Relaxed structures: TaWSe4

A uniaxial stress strained TaWSe4 along [001]. Positive strain is tensile. Indices refer to the conventional cell of the ordered crystal (Pmmn). On the hexagonal axes of the simpler crystal in which Ta and W aren't told apart, [001] is of the type <10-10>. The atoms and the rest of the lattice relaxed, so that the only stress is the imposed one.

TaWSe4 (Pmmn), -1% uniaxial strain along [001], relaxed in PBE+D3(BJ) (VASP):
{"group": "Pmmn", "origin": 2, "cell": {"a": 3.361, "b": 12.676, "c": 5.752}, "sites": [["Se", "4e", 0.25, 0.1194, 0.9203], ["Se", "4e", 0.25, 0.6146, 0.585], ["Ta", "2a", 0.25, 0.25, 0.5749], ["W", "2b", 0.25, 0.75, 0.9097]]}

TaWSe4 (Pmmn), +1% uniaxial strain along [001], relaxed in PBE+D3(BJ) (VASP):
{"group": "Pmmn", "origin": 2, "cell": {"a": 3.346, "b": 12.649, "c": 5.868}, "sites": [["Se", "4e", 0.25, 0.1192, 0.9189], ["Se", "4e", 0.25, 0.6159, 0.5877], ["Ta", "2a", 0.25, 0.25, 0.5778], ["W", "2b", 0.25, 0.75, 0.9134]]}

TaWSe4 (Pmmn), +2% uniaxial strain along [001], relaxed in PBE+D3(BJ) (VASP):
{"group": "Pmmn", "origin": 2, "cell": {"a": 3.34, "b": 12.629, "c": 5.927}, "sites": [["Se", "4e", 0.25, 0.1193, 0.9181], ["Se", "4e", 0.25, 0.6161, 0.589], ["Ta", "2a", 0.25, 0.25, 0.5779], ["W", "2b", 0.25, 0.75, 0.9139]]}

TaWSe4 (Pmmn), +2% uniaxial strain along [001], other dimensions held, relaxed in PBE+D3(BJ) (VASP):
{"group": "Pmmn", "origin": 2, "cell": {"a": 3.353, "b": 12.661, "c": 5.927}, "sites": [["Se", "4e", 0.25, 0.1198, 0.9182], ["Se", "4e", 0.25, 0.6166, 0.5888], ["Ta", "2a", 0.25, 0.25, 0.5775], ["W", "2b", 0.25, 0.75, 0.9137]]}
